Relaxed structures: AsSbS3

One point defect at a time was put into AsSbS3: Sb vacancy; S-on-As antisite. The perfect cell has 30 atoms. Its lattice was held, and the atoms relaxed.

A neutral Sb vacancy in AsSbS3 (C2/m), 30-atom cell, spin-polarized, relaxed in r2SCAN+D3(BJ):
29
Lattice="6.9688 -5.4781 -0.0608 -6.9688 -5.4781 0.0608 0.9522 0 -9.3538" pbc="T T T"
S -0.947 -5.478 -9.24
S -1.075 -9.179 -9.083
S -1.075 -1.777 -9.083
S 2.641 -5.478 -8.678
As 0.312 -7.583 -7.719
Sb -2.802 -5.478 -7.691
As 0.312 -3.373 -7.719
Sb 4.101 -7.357 -7.456
Sb 4.101 -3.599 -7.456
As 7.368 -5.478 -7.366
S 1.689 -5.478 -6.808
S 1.388 -9.19 -6.279
S 1.388 -1.766 -6.279
S -1.318 -7.237 -6.208
S -1.318 -3.719 -6.208
S 5.429 -5.478 -6.111
S -0.358 -5.478 -3.346
S -0.506 -9.13 -3.206
S -0.506 -1.827 -3.206
S 2.521 -7.224 -3.052
S 2.521 -3.732 -3.052
S -4.512 -5.478 -3.023
As 0.517 -7.298 -2.103
As 0.517 -3.659 -2.103
As -6.561 -5.478 -1.977
Sb -3.229 -7.45 -1.694
Sb -3.229 -3.507 -1.694
S 1.999 -9.117 -0.02
S 1.999 -1.839 -0.02

A neutral Sb vacancy in AsSbS3 (C2/m), 30-atom cell, spin-polarized, relaxed in rVV10:
29
Lattice="7.0568 -5.6107 -0.009 -7.0568 -5.6107 0.009 0.896 0 -9.1916" pbc="T T T"
S -1.035 -5.611 -9.121
S -1.16 -9.404 -8.949
S -1.16 -1.817 -8.949
S 2.553 -5.611 -8.509
Sb -2.952 -5.611 -7.573
As 0.217 -7.761 -7.506
As 0.217 -3.46 -7.506
Sb 4.06 -7.526 -7.238
Sb 4.06 -3.695 -7.238
As 7.386 -5.611 -7.13
S 1.603 -5.611 -6.598
S 1.357 -9.408 -6.082
S 1.357 -1.813 -6.082
S -1.488 -7.419 -5.991
S -1.488 -3.802 -5.991
S 5.398 -5.611 -5.836
S -0.341 -5.611 -3.389
S -0.521 -9.333 -3.173
S -0.521 -1.889 -3.173
S 2.62 -7.387 -3.14
S -4.526 -5.611 -3.136
S 2.62 -3.834 -3.14
As 0.601 -7.454 -2.134
As 0.601 -3.768 -2.134
As -6.579 -5.611 -2.019
Sb -3.22 -7.647 -1.76
Sb -3.22 -3.574 -1.76
S 1.998 -9.321 -0.041
S 1.998 -1.901 -0.041

A neutral S-on-As antisite in AsSbS3 (C2/m), 30-atom cell, relaxed in r2SCAN+D3(BJ):
30
Lattice="6.9688 -5.4781 -0.0608 -6.9688 -5.4781 0.0608 0.9522 0 -9.3538" pbc="T T T"
S 2.943 -9.13 -9.308
S -1.055 -9.048 -9.304
S -1.072 -1.82 -9.312
S -1.005 -5.487 -9.235
Sb 4.028 -7.322 -7.729
Sb -2.909 -5.431 -7.663
Sb 4.127 -3.619 -7.644
As 0.502 -7.277 -7.258
As 7.501 -5.46 -7.284
As 0.493 -3.628 -7.257
S 5.468 -5.43 -6.275
S -1.472 -7.309 -6.174
S -1.521 -3.646 -6.237
S 1.515 -9.132 -6.101
S 1.467 -5.44 -6.11
S 1.401 -1.79 -6.006
S -0.41 -9.013 -3.302
S -0.466 -5.675 -3.154
S -4.571 -5.333 -3.213
S 2.56 -7.298 -3.102
S 2.354 -3.619 -3.103
S -1.024 -2.441 -3.082
S 0.52 -10.666 -2.517
As 0.544 -7.321 -1.993
As 0.339 -3.816 -1.987
Sb 3.859 -5.416 -1.713
Sb -3.253 -7.274 -1.58
Sb -3.06 -3.563 -1.621
S 2.045 -5.472 -0.053
S 1.902 -1.756 -0.057

A neutral S-on-As antisite in AsSbS3 (C2/m), 30-atom cell, relaxed in rVV10:
30
Lattice="7.0568 -5.6107 -0.009 -7.0568 -5.6107 0.009 0.896 0 -9.1916" pbc="T T T"
S 2.901 -9.344 -9.153
S -1.127 -9.272 -9.135
S -1.089 -5.628 -9.061
S -1.127 -1.873 -9.133
Sb 3.977 -7.494 -7.515
Sb -3.061 -5.553 -7.484
Sb 4.06 -3.699 -7.42
As 0.357 -7.457 -7.101
As 7.442 -5.606 -7.089
As 0.348 -3.732 -7.099
S 1.449 -9.365 -5.978
S 1.404 -5.585 -5.973
S 5.402 -5.569 -5.991
S -1.693 -3.753 -6.005
S -1.64 -7.494 -5.939
S 1.341 -1.854 -5.882
S -4.602 -5.478 -3.308
S -0.408 -9.276 -3.247
S 2.647 -7.466 -3.171
S 2.506 -3.719 -3.189
S -0.481 -5.805 -3.132
S -0.892 -2.409 -3.1
S 0.574 -10.931 -2.474
As 0.613 -7.461 -1.985
As 0.441 -3.854 -2.016
Sb 3.947 -5.543 -1.733
Sb -3.061 -3.65 -1.677
Sb -3.261 -7.441 -1.624
S 2.061 -5.61 -0.065
S 1.903 -1.82 -0.056
